Crystal record: Ba2Sr2CaO5 (Cm)

Ba2Sr2CaO5 was built from Sr4CaO5 (I4/m) by replacing 50% of the Sr by Ba in an ordered pattern.

r2SCAN: meta-GGA DFT, gave the structure
HSE06: hybrid DFT, relaxed for itself
PBEsol: plane-wave DFT, relaxed for itself
HSEsol+SOC: hybrid DFT, relaxed for itself

Computing times, on virtual CPUs of a shared AMD EPYC server
Method | k-points | One run
r2SCAN | 5×5×5 | 96 s on 1 CPU
PBEsol | 5×5×5 | 59 s on 1 CPU
r2SCAN+D3(BJ) | 5×5×5 | 50 s on 1 CPU
HSE06 | 3×3×3 | 87 s on 1 CPU
HSEsol+SOC | 3×3×3 | 5.7 min on 4 CPUs
One run is the wall time to compute the 10-atom cell from scratch, at fixed geometry with those k-points, plus any analysis of its bands, orbitals and charges, which differs between methods. Semilocal runs correct the energies, forces and stresses of HSE06 and HSEsol+SOC for a coarse k-mesh, and a single run's time leaves them out.

HSEsol is HSE06's screened hybrid on PBEsol in place of PBE. The HSE06 k-mesh is coarse, which can put its gap about 0.05 eV off.

Property | r2SCAN | HSE06 | PBEsol | HSEsol+SOC
Band gap (eV) | 2.90 | 3.88 | 2.33 | 3.66
Formation energy (eV/atom) | −2.877 | −2.668 | −2.717 | n/a
Volume per atom (Å³) | 18.16 | 18.09 | 17.72 | 17.55
Mean electronic permittivity | 3.71 | n/a | 4.09 | n/a

In r2SCAN the gap is nearly direct; the valence edge is mainly O p; the conduction edge is mainly Ba d and Sr d.

At 0 K, r2SCAN finds it unstable, with imaginary vibration at the zone centre (down to 84i cm⁻¹).

The crystal is monoclinic (Cm). Its primitive cell in extended XYZ format, in Å:
10
Lattice="-4.1408 4.1364 2.6368 4.1408 -4.1364 2.6368 4.1624 4.1579 -2.6368" pbc="T T T"
O 0.135 0.056 2.637
O 6.012 0.767 0
O -1.74 3.343 2.637
O 0.672 2.348 0
O 3.277 1.831 2.637
Ca 0.005 0.038 0
Ba 3.303 1.687 0
Ba 1.693 4.97 0
Sr 0.83 2.444 2.637
Sr 2.463 -0.853 2.637

Ba has 6 O at 2.63 to 2.86 Å; Sr has 6 O at 2.49 to 2.80 Å; Ca has 6 O at 2.40 to 2.64 Å.